Relaxed structures: Ba2LaTaO6

The amount of S in Ba2LaTaO6 was varied, by putting it in place of one O atom (4-fold site) in cells of 40 and 10 atoms. In each cell the atoms and the lattice relaxed.

Ba2LaTaO6 (C2/m), relaxed in r2SCAN+rVV10:
{"group": "C2/m", "cell": {"a": 10.496, "b": 6.069, "c": 6.155, "beta": 125.19}, "sites": [["Ba", "4i", 0.2479, 0, 0.7414], ["La", "2a", 0, 0, 0], ["O", "4i", 0.2264, 0.5, 0.7991], ["O", "8j", 0.0401, 0.2686, 0.3152], ["Ta", "2d", 0, 0.5, 0.5]]}

S substituting for O (4-fold site) in Ba2LaTaO6 (C2/m), 4.17% S, relaxed in HSE06:
40
Lattice="3.5696 6.1056 -5.0159 3.7273 -6.2438 -5.0722 -10.6601 0.1356 0.1099" pbc="T T T"
La -3.174 -0.036 -9.917
O -1.087 -0.252 -9.06
Ba 4.146 -0.175 -8.85
O -4.159 -1.572 -8.431
S 1.509 -1.412 -8.335
O 0.773 1.714 -8.312
Ta -0.108 0.208 -7.364
Ta -5.194 3.107 -7.425
O -1.527 1.372 -6.822
O 4.476 1.508 -6.607
O 4.544 -1.822 -6.508
O -1.014 -1.302 -6.427
Ba 1.943 3.109 -6.294
Ba 2.024 -3.466 -6.184
O -3.723 -3.059 -6.073
Ba -3.572 -0.163 -6.118
O -3.84 3.224 -6.012
O 1.151 0.472 -5.877
La 3.484 -0.058 -5.134
La -1.593 2.898 -5.085
La -1.641 -3.155 -4.988
O 0.508 3.053 -4.003
O 0.444 -3.066 -3.917
Ba -5.202 -2.88 -3.817
O -5.004 0.039 -3.824
Ba -5.184 3.142 -3.654
O -2.517 -1.349 -3.593
Ba 0.003 -0.17 -3.594
O -7.801 -4.346 -3.536
O -2.508 1.412 -3.499
O -7.841 -1.515 -3.422
O -7.708 1.814 -3.413
Ta -3.5 -0.006 -2.502
Ta -8.829 3.127 -2.431
O 0.794 1.596 -1.581
O 0.8 -1.751 -1.499
O -4.438 -1.469 -1.543
O -4.432 1.404 -1.393
Ba -6.947 -0.056 -1.249
O -1.982 -0.037 -1.16

S substituting for O (4-fold site) in Ba2LaTaO6 (C2/m), 4.17% S, relaxed in PBEsol:
40
Lattice="3.5586 6.0769 -4.9987 3.7117 -6.1975 -5.037 -10.5972 0.1314 0.1266" pbc="T T T"
La -3.121 -0.007 -9.827
O -1.022 -0.285 -9.039
Ba 4.154 -0.201 -8.804
O -4.068 -1.554 -8.353
O 0.774 1.733 -8.255
S 1.535 -1.402 -8.242
Ta -5.145 3.099 -7.363
Ta -0.109 0.219 -7.321
O -1.569 1.378 -6.843
O 4.433 1.509 -6.588
O 4.546 -1.787 -6.466
O -1.034 -1.281 -6.378
Ba 1.956 3.111 -6.264
Ba 2.003 -3.462 -6.132
Ba -3.549 -0.166 -6.062
O -3.692 -3.054 -6.006
O -3.803 3.212 -5.933
O 1.114 0.516 -5.808
La 3.439 -0.06 -5.133
La -1.567 2.87 -5.059
La -1.624 -3.145 -4.945
O 0.531 3.125 -4.016
O 0.457 -2.977 -3.901
Ba -5.171 -2.837 -3.788
O -4.978 0.065 -3.8
O -2.511 -1.357 -3.576
Ba -0.013 -0.19 -3.558
Ba -5.161 3.139 -3.621
O -7.761 -4.324 -3.5
O -2.443 1.397 -3.468
O -7.744 -1.501 -3.368
O -7.652 1.79 -3.394
Ta -3.478 -0.007 -2.483
Ta -8.77 3.1 -2.411
O 0.758 1.587 -1.6
O 0.801 -1.726 -1.474
O -4.44 -1.456 -1.52
O -4.37 1.415 -1.371
Ba -6.887 -0.063 -1.241
O -1.95 -0.074 -1.143

S substituting for O (4-fold site) in Ba2LaTaO6 (C2/m), 4.17% S, relaxed in r2SCAN:
40
Lattice="3.59 6.1194 -5.0325 3.7335 -6.238 -5.0753 -10.685 0.123 0.1202" pbc="T T T"
La -3.163 -0.024 -9.913
O -1.066 -0.266 -9.079
Ba 4.165 -0.149 -8.886
O -4.23 1.755 -8.548
O -4.148 -1.586 -8.443
S 1.54 -1.395 -8.324
O 0.773 1.729 -8.328
Ta -0.106 0.217 -7.377
Ta -5.19 3.114 -7.424
O -1.545 1.377 -6.859
O 4.513 1.524 -6.601
O 4.581 -1.808 -6.518
O -1.009 -1.294 -6.427
Ba 1.958 3.135 -6.306
Ba 2.02 -3.461 -6.178
O -3.718 -3.082 -6.083
Ba -3.59 -0.149 -6.12
O -3.827 3.239 -6.017
O 1.137 0.509 -5.876
La 3.473 -0.055 -5.166
La -1.585 2.9 -5.097
La -1.645 -3.154 -4.987
O 0.517 3.069 -4.012
O 0.44 -3.077 -3.902
Ba -5.22 -2.882 -3.822
O -5.029 0.042 -3.808
Ba -5.201 3.132 -3.659
O -2.533 -1.349 -3.605
Ba 0 -0.162 -3.593
O -2.521 1.416 -3.51
O -7.865 -1.532 -3.434
O -7.731 1.79 -3.417
Ta -3.509 -0.009 -2.505
Ta -8.845 3.118 -2.432
O 0.802 1.602 -1.58
O 0.814 -1.744 -1.497
O -4.433 -1.474 -1.529
O -4.418 1.401 -1.376
Ba -6.964 -0.041 -1.255
O -1.967 -0.045 -1.176

S substituting for O (4-fold site) in Ba2LaTaO6 (C2/m), 4.17% S, relaxed in r2SCAN+rVV10:
40
Lattice="3.5913 6.1015 -5.0202 3.7233 -6.2 -5.0473 -10.6543 0.1126 0.1324" pbc="T T T"
La -3.126 -0.005 -9.843
O -1.023 -0.292 -9.053
Ba 4.177 -0.123 -8.867
O -4.203 1.756 -8.504
O -4.117 -1.574 -8.395
S 1.583 -1.363 -8.258
O 0.761 1.746 -8.285
Ta -5.159 3.109 -7.377
Ta -0.107 0.223 -7.346
O -1.571 1.366 -6.86
O 4.533 1.525 -6.559
O 4.586 -1.787 -6.482
O -0.996 -1.29 -6.392
Ba 1.963 3.145 -6.279
Ba 2.01 -3.44 -6.138
Ba -3.59 -0.144 -6.076
O -3.699 -3.079 -6.045
O -3.789 3.252 -5.982
O 1.11 0.547 -5.831
La 3.438 -0.049 -5.172
La -1.565 2.881 -5.08
La -1.64 -3.142 -4.953
O 0.524 3.076 -4.003
O 0.436 -3.068 -3.869
Ba -5.209 -2.859 -3.801
O -5.03 0.038 -3.769
O -2.528 -1.336 -3.6
Ba -0.003 -0.164 -3.566
Ba -5.18 3.107 -3.643
O -2.53 1.425 -3.494
O -7.852 -1.523 -3.416
O -7.703 1.773 -3.406
Ta -3.499 -0.011 -2.49
Ta -8.813 3.097 -2.417
O 0.804 1.592 -1.578
O 0.812 -1.733 -1.478
O -4.399 -1.48 -1.506
Ba -6.936 -0.036 -1.254
O -4.39 1.384 -1.342
O -1.938 -0.049 -1.181

S substituting for O (4-fold site) in Ba2LaTaO6 (C2/m), 16.7% S, relaxed in HSE06:
10
Lattice="-5.1925 -2.9981 -0.0214 -5.5787 3.6648 0.1865 -1.8657 3.2662 -4.8749" pbc="T T T"
Ba -5.571 3.68 -3.705
O -10.57 3.571 -3.606
O -8.171 4.956 -3.596
S -7.984 1.859 -3.072
Ta -3.661 0.361 -2.38
O -4.545 1.888 -1.607
O -4.535 -0.912 -1.132
O -2.128 0.478 -1.122
Ba -6.974 0.094 -0.899
La -5.515 3.555 0.019

S substituting for O (4-fold site) in Ba2LaTaO6 (C2/m), 16.7% S, relaxed in PBEsol:
10
Lattice="-5.1582 -2.9784 -0.0216 -5.5409 3.6393 0.1701 -1.8593 3.2546 -4.853" pbc="T T T"
Ba -5.544 3.671 -3.689
O -10.506 3.53 -3.612
O -8.099 4.919 -3.603
S -7.935 1.852 -3.062
Ta -3.636 0.358 -2.374
O -4.528 1.898 -1.62
O -4.514 -0.905 -1.11
O -2.11 0.482 -1.1
Ba -6.932 0.1 -0.905
La -5.479 3.533 -0.01

S substituting for O (4-fold site) in Ba2LaTaO6 (C2/m), 16.7% S, relaxed in r2SCAN:
10
Lattice="-5.2024 -3.0039 -0.0217 -5.5884 3.6704 0.1773 -1.8728 3.2782 -4.8895" pbc="T T T"
Ba -5.587 3.695 -3.713
O -10.595 3.579 -3.62
O -8.185 4.97 -3.611
S -8.003 1.868 -3.09
Ta -3.667 0.361 -2.389
O -4.554 1.892 -1.612
O -4.543 -0.916 -1.136
O -2.13 0.477 -1.127
Ba -6.99 0.099 -0.918
La -5.525 3.561 0.001

S substituting for O (4-fold site) in Ba2LaTaO6 (C2/m), 16.7% S, relaxed in r2SCAN+rVV10:
10
Lattice="-5.1826 -2.9924 -0.0214 -5.566 3.6545 0.1709 -1.8673 3.2688 -4.8749" pbc="T T T"
Ba -5.566 3.683 -3.702
O -10.557 3.561 -3.615
O -8.149 4.951 -3.605
S -7.973 1.862 -3.079
Ta -3.652 0.359 -2.384
O -4.54 1.891 -1.613
O -4.528 -0.913 -1.127
O -2.121 0.477 -1.117
Ba -6.965 0.101 -0.92
La -5.502 3.546 -0.016
